Crystal record: Li2Ta2Se3S (P3m1)

The starting structure is a calculated one from the Open Quantum Materials Database.

How was it computed?
Structure relaxed by PBEsol in the program VASP. Relaxed separately: the hybrid HSE06 (VASP) and the machine-learned potential PET-OMat-S.

Computing times, on virtual CPUs of a shared Intel Xeon server
Method | k-points | One run
PBEsol (VASP) | 9×9×2 | not given
r2SCAN (GPAW) | 9×9×2 | 1.8 min on 2 CPUs
MS-B86bl (VASP) | 9×9×2 | not given
DD-r2SCANH (VASP) | 5×5×1 | not given
HSE06 (VASP) | 7×7×2 | not given
PET-OMat-S | n/a | under 1 s on 1 CPU
One run is the wall time to compute the 8-atom cell from scratch, at fixed geometry with those k-points, plus any analysis of its bands, orbitals and charges, which differs between methods. One run of DD-r2SCANH (VASP) leaves out the run for its permittivity. Semilocal runs correct the energies, forces and stresses of HSE06 (VASP) for a coarse k-mesh, and a single run's time leaves them out.

The formation energy's elemental references include the S8 molecule. The HSE06 k-mesh is coarse, which can put its gap about 0.05 eV off.

Where are the atoms?
data_Li2Ta2Se3S
_symmetry_space_group_name_H-M 'P3m1'
_symmetry_Int_Tables_number 156
_cell_length_a 3.423
_cell_length_b 3.423
_cell_length_c 13.387
_cell_angle_alpha 90
_cell_angle_beta 90
_cell_angle_gamma 120
loop_
_atom_site_label
_atom_site_fract_x
_atom_site_fract_y
_atom_site_fract_z
Li1 0 0 0.9997
Li2 0 0 0.4902
S1 0.6667 0.3333 0.1187
Se1 0.3333 0.6667 0.618
Se2 0.3333 0.6667 0.8681
Se3 0.6667 0.3333 0.3582
Ta1 0 0 0.2326
Ta2 0 0 0.7431

What is known of its stability?
At 0 K, PBEsol finds no imaginary vibration at the zone centre.

What does the calculation predict?
Band gap (eV): PBEsol gives 0.62, HSE06 gives 1.06
Formation energy (eV/atom): PBEsol gives −1.124, HSE06 gives −1.224, PET-OMat-S gives −1.066
Volume per atom (Å³): PBEsol gives 16.98, HSE06 gives 17.14, PET-OMat-S gives 17.64
Mean static permittivity: PBEsol gives 15.4
Bulk modulus (GPa): PBEsol gives 80, PET-OMat-S gives 73
Harmonic-mean electron mass (m_e): PBEsol gives 0.441

In PBEsol the gap is indirect; the valence edge is mainly Ta d; the conduction edge is mainly Ta d.